Co3PtNi4Si4 (Pm)

The starting structure is that of Ni2Si (Pnma), with 1/8 of the Ni replaced by Pt and 3/8 of the Ni replaced by Co in one ordered arrangement.

The geometry is from PBE (VASP, 450 eV cutoff) under symmetry constraints. Values from the machine-learned potential SevenNet-0 follow a separate relaxation.

Computing times, on virtual CPUs of a shared server
Method | k-points | One run
PBE (VASP) | 6×8×4 | 6.1 min on 2 CPUs
SevenNet-0 | n/a | under 1 s on 1 CPU
One run is the wall time to compute the 12-atom cell from scratch, at fixed geometry with those k-points, plus any analysis of its bands, orbitals and charges, which differs between methods.

The density of states is a broadened average over interpolated bands, and can be 20% or more from the value at the Fermi level itself. The orbitals' densities at the program's own Fermi level add up to more than the PBE density of states. Two such values in three are over 10% too low, and some by half. The properties listed below are for a state with no moment on Co or Ni. The k-mesh alone can make changes of about 3% in the density of states, so its trend here is hardly resolved.

The crystal is monoclinic (Pm). Its primitive cell in fractional coordinates:
a, b, c = 5.052, 3.731, 7.262 Å; α, β, γ = 90°, 89.11°, 90°
Si 0.2843 0 0.6353
Si 0.712 0.5 0.376
Si 0.7844 0 0.8945
Si 0.208 0.5 0.0993
Co 0.9588 0 0.1993
Co 0.3332 0 0.9397
Co 0.6655 0.5 0.0619
Ni 0.4707 0 0.2809
Ni 0.5472 0.5 0.711
Ni 0.0363 0.5 0.7999
Ni 0.8204 0 0.5631
Pt 0.1793 0.5 0.4391

Formation energy (eV/atom): PBE gives −0.506, SevenNet-0 gives −0.542
Volume per atom (Å³): PBE gives 11.40, SevenNet-0 gives 11.37
Bulk modulus (GPa): SevenNet-0 gives 190
Density of states within 0.4 eV of E_F (states/eV per atom): PBE gives 0.62

It has no band gap in PBE, and the states at the Fermi level are mainly Co d and Ni d. The tight-binding model GFN1-xTB has no result, as it relaxes the parent to another structure.

At 0 K, SevenNet-0 finds no imaginary vibration in a supercell of 48 atoms.